Triclinic Ga4B2Sb5P from first principles

Ga4B2Sb5P was derived from InP (F-43m) by replacing 66.7% of the In by Ga in an ordered pattern, then replacing In by B, then replacing 83.3% of the P by Sb in an ordered pattern.

How was it computed?
The DFT code relaxed the cell in LDA, with the DFT code's soft PAW datasets, plane waves to 420 eV, Gaussian smearing of 0.02 eV. That geometry also served for the hybrid HSEsol. A copy was also relaxed with the machine-learned potential PET-MAD-S 1.6.

Computing times, on virtual CPUs of a shared Intel Xeon (Granite Rapids) server
Method | k-points | One run
LDA | 5×5×4 | 6.2 min on 1 CPU
r2SCAN | 5×5×4 | 9.9 min on 1 CPU
HSEsol | 3×3×2 | 5.4 min on 4 CPUs
PET-MAD-S 1.6 | n/a | under 1 s on 1 CPU
One run is the wall time to compute the 12-atom cell from scratch, at fixed geometry with those k-points, plus any analysis of its bands, orbitals and charges, which differs between methods.

The HSEsol k-mesh misses a band edge, which was reached by a step of 0.27 eV along the LDA bands. The formation energy's elemental references include orthorhombic P.

Where are the atoms?
The crystal is triclinic (P1). Its primitive cell in POSCAR format:
Ga4B2Sb5P
1.0
5.705 2.8232 -2.8472
-2.8224 2.7549 5.6874
2.7618 -5.501 2.8085
Sb P Ga B
5 1 4 2
Direct
0.1563 0.157 0.3925
0.9958 0.3264 0.8949
0.756 0.4769 0.39
0.5861 0.6261 0.8473
0.3107 0.9231 0.8932
0.4502 0.7509 0.3458
0.0045 0.9893 0.9953
0.8001 0.1437 0.4887
0.6629 0.3412 0.9947
0.1937 0.8198 0.4915
0.4804 0.5305 0.4842
0.3532 0.6651 0.0319

What does the calculation predict?
Property | LDA | HSEsol | PET-MAD-S 1.6
Band gap (eV) | 0.03 | 0.56 | n/a
Formation energy (eV/atom) | 0.070 | n/a | −0.002
Volume per atom (Å³) | 22.23 | n/a | 23.15
Bulk modulus (GPa) | n/a | n/a | 67

What is known of its stability?
At 0 K, PET-MAD-S 1.6 finds no imaginary vibration in a supercell of 24 atoms. In LDA it is unstable against its elements.